Relaxed structures: Sn3PtS4Se4

One point defect at a time was put into Sn3PtS4Se4: S vacancy (site 1 of 4); Sn vacancy (next to 2 S and 4 Se); O interstitial. The perfect cell has 24 atoms. Its lattice was held, and the atoms relaxed.

Sn3PtS4Se4 (Pm), relaxed in r2SCAN+D3(BJ):
{"group": "Pm", "cell": {"a": 6.415, "b": 3.715, "c": 11.949, "beta": 90.25}, "sites": [["Pt", "1a", 0.9931, 0, 0.501], ["S", "1a", 0.3027, 0, 0.6159], ["S", "1a", 0.3444, 0, 0.1211], ["S", "1a", 0.6762, 0, 0.8773], ["S", "1b", 0.1354, 0.5, 0.3946], ["Se", "1a", 0.6758, 0, 0.3766], ["Se", "1b", 0.1781, 0.5, 0.8644], ["Se", "1b", 0.8429, 0.5, 0.6171], ["Se", "1b", 0.8471, 0.5, 0.1329], ["Sn", "1a", 0.0117, 0, 0.9982], ["Sn", "1b", 0.4812, 0.5, 0.5012], ["Sn", "1b", 0.5113, 0.5, 0.9998]]}

Sn3PtS4Se4 (Pm), relaxed in rVV10:
{"group": "Pm", "cell": {"a": 6.578, "b": 3.81, "c": 11.628, "beta": 90.24}, "sites": [["Pt", "1a", 0.9936, 0, 0.5014], ["S", "1a", 0.3023, 0, 0.6206], ["S", "1a", 0.3436, 0, 0.1276], ["S", "1a", 0.6748, 0, 0.8709], ["S", "1b", 0.1352, 0.5, 0.3903], ["Se", "1a", 0.6777, 0, 0.3712], ["Se", "1b", 0.1789, 0.5, 0.8574], ["Se", "1b", 0.8439, 0.5, 0.6228], ["Se", "1b", 0.8473, 0.5, 0.1391], ["Sn", "1a", 0.0112, 0, 0.9972], ["Sn", "1b", 0.4808, 0.5, 0.5012], ["Sn", "1b", 0.5107, 0.5, 0.0005]]}

A neutral S vacancy (site 1 of 4) in Sn3PtS4Se4 (Pm), 24-atom cell, relaxed in r2SCAN+D3(BJ):
23
Lattice="-6.4153 3.7145 0.0132 6.4153 3.7145 -0.0132 0.0266 -3.7145 -11.949" pbc="T T T"
Sn 0.049 0 -11.893
Sn -5.834 0 -10.96
S 2.236 0 -10.611
Se -1.328 -1.783 -10.385
Se -1.328 1.783 -10.385
Se -5.485 1.854 -7.365
Se 0.93 1.861 -7.378
S -2.03 0 -7.328
S -2.038 3.715 -7.347
Pt -0.04 0 -5.982
Sn -3.171 1.856 -5.959
Sn 3.244 1.858 -5.972
Pt -0.042 3.715 -5.988
S -0.938 1.86 -4.705
S 5.478 1.854 -4.718
Se 1.991 0 -4.493
Se 1.967 3.715 -4.486
S 4.341 3.715 -1.871
S -2.065 3.715 -1.583
Se 0.988 1.667 -1.374
Se 0.988 5.762 -1.374
Sn -3.061 1.669 -0.403
Sn 3.355 2.045 -0.416

A neutral S vacancy (site 1 of 4) in Sn3PtS4Se4 (Pm), 24-atom cell, relaxed in rVV10:
23
Lattice="-6.5783 3.8096 0.0125 6.5783 3.8096 -0.0125 0.0267 -3.8096 -11.6282" pbc="T T T"
Sn 0.077 0 -11.547
Sn 0.581 3.81 -10.545
S 2.31 0 -10.259
Se -1.389 -1.817 -10.032
Se -1.389 1.817 -10.032
Se 0.941 1.911 -7.25
S -2.085 0 -7.175
Se -5.637 1.899 -7.238
S -2.094 3.81 -7.202
Pt -0.049 0 -5.825
Sn -3.252 1.903 -5.791
Sn 3.326 1.907 -5.803
Pt -0.052 3.81 -5.832
S -0.955 1.909 -4.527
S 5.624 1.9 -4.539
Se 2.026 0 -4.313
Se 1.994 3.81 -4.297
S 4.476 3.81 -1.923
S -2.091 3.81 -1.652
Se 1.016 1.683 -1.369
Se 1.016 5.936 -1.369
Sn 3.459 2.085 -0.457
Sn -3.119 1.724 -0.444

A neutral Sn vacancy (next to 2 S and 4 Se) in Sn3PtS4Se4 (Pm), 24-atom cell, relaxed in r2SCAN+D3(BJ):
23
Lattice="-6.4153 3.7145 0.0132 6.4153 3.7145 -0.0132 0.0266 -3.7145 -11.949" pbc="T T T"
Sn 2.962 -1.856 -11.791
Sn 2.962 1.856 -11.791
Sn -0.274 0 -11.701
Se -0.827 -2.347 -10.696
Se -0.827 2.347 -10.696
S 2.026 0 -10.249
S -3.818 0 -10.125
S -1.757 3.715 -7.554
S -1.7 0 -7.52
Se -5.228 1.857 -7.512
Se 1.187 1.858 -7.525
Sn 3.514 1.868 -6.158
Pt 0.224 3.715 -6.157
Pt 0.241 0 -6.126
Sn -2.901 1.847 -6.144
S -0.694 1.857 -4.865
S 5.721 1.857 -4.878
Se 2.228 3.715 -4.672
Se 2.283 0 -4.647
S 3.317 3.715 -1.477
S -2.486 3.715 -1.334
Se 0.34 1.444 -0.884
Se 0.34 5.985 -0.884

A neutral Sn vacancy (next to 2 S and 4 Se) in Sn3PtS4Se4 (Pm), 24-atom cell, relaxed in rVV10:
23
Lattice="-6.5783 3.8096 0.0125 6.5783 3.8096 -0.0125 0.0267 -3.8096 -11.6282" pbc="T T T"
Sn 2.959 -1.9 -11.508
Sn 2.959 1.9 -11.508
Sn -0.408 0 -11.29
Se -0.833 -2.489 -10.342
Se -0.833 2.489 -10.342
S 2.081 0 -9.912
S -3.931 0 -9.789
S -1.705 0 -7.374
Se -5.339 1.905 -7.369
Se 1.239 1.904 -7.382
S -1.772 3.81 -7.43
Pt 0.273 0 -5.957
Sn -2.95 1.885 -5.971
Sn 3.629 1.924 -5.984
Pt 0.252 3.81 -6.004
S -0.683 1.907 -4.684
S 5.895 1.903 -4.696
Se 2.277 3.81 -4.472
Se 2.356 0 -4.45
S 3.461 3.81 -1.51
S -2.571 3.81 -1.37
Se 0.322 1.538 -0.934
Se 0.322 6.082 -0.934

A neutral O interstitial in Sn3PtS4Se4 (Pm), 24-atom cell, relaxed in r2SCAN+D3(BJ):
25
Lattice="-6.4153 3.7145 0.0132 6.4153 3.7145 -0.0132 0.0266 -3.7145 -11.949" pbc="T T T"
S -4.34 0.012 -10.512
S 2.075 -0.012 -10.525
Se -1.14 -1.857 -10.352
Se -1.17 1.857 -10.373
Se 0.861 1.857 -7.589
Se -5.43 1.857 -7.457
S -2.011 -0.05 -7.397
S -2.011 3.764 -7.397
Sn 3.089 1.857 -6.203
Pt 0.008 -0.023 -6.083
Pt 0.008 3.738 -6.083
Sn -3.121 1.857 -6.033
S -0.912 1.857 -4.792
S -0.535 5.572 -4.671
Se 1.998 0.013 -4.606
Se 1.998 3.702 -4.606
O 4.344 1.857 -4.493
Se 0.948 1.857 -1.635
Se 0.973 5.572 -1.602
S -2.229 3.703 -1.479
S 4.186 3.726 -1.492
Sn 3.106 1.857 -0.069
Sn -0.101 3.713 -0.008
Sn 6.314 3.716 -0.022
Sn 3.116 5.572 -0.02

A neutral O interstitial in Sn3PtS4Se4 (Pm), 24-atom cell, relaxed in rVV10:
25
Lattice="-6.5783 3.8096 0.0125 6.5783 3.8096 -0.0125 0.0267 -3.8096 -11.6282" pbc="T T T"
Sn -0.077 -0.002 -11.616
Sn 6.501 0.002 -11.629
Sn 3.225 1.905 -11.625
S 2.132 -0.022 -10.158
S -4.446 0.022 -10.146
Se -1.169 -1.905 -9.979
Se -1.223 1.905 -10.016
Se 0.875 1.905 -7.469
S -2.052 -0.045 -7.264
Se -5.567 1.905 -7.335
S -2.052 3.855 -7.264
Sn 3.173 1.905 -6.077
Pt 0.009 -0.02 -5.939
Sn -3.198 1.905 -5.869
Pt 0.009 3.829 -5.939
S -0.929 1.905 -4.626
S -0.562 5.714 -4.505
Se 2.044 0.021 -4.433
Se 2.044 3.789 -4.433
O 4.456 1.905 -4.324
Se 0.961 1.905 -1.663
Se 1.008 5.714 -1.608
S -2.284 3.788 -1.5
S 4.295 3.832 -1.512
Sn 3.182 1.905 -0.086
